Crystal record: Ca2ZrSnO6 (Pmm2)

This crystal was built from Ba2TiSnO6 (Pmm2; itself made from BaTiO3 by substitution) by replacing Ba by Ca, then replacing Ti by Zr.

How was it computed?
PBEsol: plane-wave DFT (VASP), gave the structure
SevenNet-l3i5: machine-learned potential, relaxed for itself

Computing times, on virtual CPUs of a shared server
Method | k-points | One run
PBEsol (VASP) | 9×5×8 | 6.1 min on 1 CPU
SevenNet-l3i5 | n/a | under 1 s on 1 CPU
One run is the wall time to compute the 10-atom cell from scratch, at fixed geometry with those k-points, plus any analysis of its bands, orbitals and charges, which differs between methods.

A machine-learned potential finds that this structure, once disturbed, distorts and gains at least 134 meV per atom.

What does the calculation predict?
Property | PBEsol | SevenNet-l3i5
Band gap (eV) | 2.65 | n/a
Formation energy (eV/atom) | −2.761 | −2.614
Volume per atom (Å³) | 13.66 | 14.28
Harmonic-mean electron mass (m_e) | 0.411 | n/a

In PBEsol the gap is indirect; the valence edge is mainly O p; the conduction edge is mainly Sn s, O s and O p.

What is known of its stability?
At 0 K, SevenNet-l3i5 finds it unstable against strain.

Where are the atoms?
The crystal is orthorhombic (Pmm2). Its primitive cell in extended XYZ format, in Å:
10
Lattice="4.0301 0 0 0 8.0602 0 0 0 4.2063" pbc="T T T"
O 0 1.996 0.082
O 2.015 0 0.065
O 0 0 2.366
O 0 6.064 0.082
O 2.015 4.03 4.196
O 0 4.03 2.344
Zr 0 4.03 0.377
Sn 0 0 0.356
Ca 2.015 1.984 2.889
Ca 2.015 6.076 2.889

Ca has 4 O at 2.42 to 2.45 Å; Zr has 6 O at 1.97 to 2.24 Å; Sn has 6 O at 2.01 to 2.20 Å.